Orthorhombic Pt2Pd2Fe3Co3 from first principles

Pt2Pd2Fe3Co3 was modelled from PtPdNi3 (Imm2; itself made from Ni by substitution) by replacing Ni by Co, then making a 2 + 2 superlattice of Co and Fe (100) planes (on the ordered crystal's own axes).

PBEsol: plane-wave DFT (our DFT code), gave the structure
HSE06: hybrid DFT (our DFT code), at the PBEsol geometry
MACE-MPA-0: machine-learned potential, relaxed for itself

Computing times, on virtual CPUs of a shared AMD EPYC server
Method | k-points | One run
PBEsol (our DFT code) | 9×6×3 | 6.5 min on 2 CPUs
r2SCAN (VASP) | 9×6×3 | not given
HSE06 (our DFT code) | 9×6×3 | 8 min on 16 CPUs
HSE12 (our DFT code) | 9×6×3 | 8.2 min on 16 CPUs
MACE-MPA-0 | n/a | under 1 s on 1 CPU
PBEsol+DMFT (w2dynamics) | 10×6×4 | not given
One run is the wall time to compute the 20-atom cell from scratch, at fixed geometry with those k-points, plus any analysis of its bands, orbitals and charges, which differs between methods. DMFT's k-points and times are for primitive cells, which can have fewer atoms, and one run covers its bands and all the iterations of its loop.

HSE06 tends to make a metal's bands too wide and its moments too large, so a GGA is often nearer to measurement. The spins were started parallel, and another order may lie lower.

The crystal is orthorhombic (Pmn21). Its primitive cell in POSCAR format:
Pt2Pd2Fe3Co3
1.0
-3.5747 0 0
0 0 -5.2902
0 -13.4069 0
Fe Co Pd Pt
6 6 4 4
Direct
0 0.0002 0.9937
0.5 0.7498 0.4937
0 0.0046 0.8086
0.5 0.7454 0.3086
0 0.0157 0.3994
0.5 0.7343 0.8994
0 0.494 0.9883
0.5 0.256 0.4883
0 0.4996 0.8128
0.5 0.2504 0.3128
0 0.5052 0.3993
0.5 0.2448 0.8993
0 0.999 0.2085
0 0.4973 0.2095
0.5 0.2527 0.7095
0.5 0.751 0.7085
0 0.0044 0.5903
0 0.502 0.5895
0.5 0.248 0.0895
0.5 0.7456 0.0903

Property | Method and value
Formation energy (eV/atom) | PBEsol gives −0.017, MACE-MPA-0 gives −0.048
Spin moment per atom (μB) | PBEsol gives 1.47, HSE06 gives 1.68
Volume per atom (Å³) | PBEsol gives 12.68, MACE-MPA-0 gives 13.41
Bulk modulus (GPa) | MACE-MPA-0 gives 173

It has no band gap in PBEsol, and the states at the Fermi level are mainly Co d and Fe d. It has none in HSE06 or HSE12 either. Dynamical mean-field theory (PBEsol+DMFT in w2dynamics; U = 7.3 eV and J = 0.88 eV on Co d; U = 6.6 eV and J = 0.82 eV on Fe d; U = 5.1 eV and J = 0.7 eV on Pd d) describes the paramagnet at 600 K. Such results depend on U and J. The paramagnet is a bad metal, in which d electrons of Fe scatter too strongly to form quasiparticles, so it has no mass enhancement. It has unscreened d moments of up to 2.5 μB.

At 0 K, MACE-MPA-0 finds no imaginary vibration in a supercell of 80 atoms.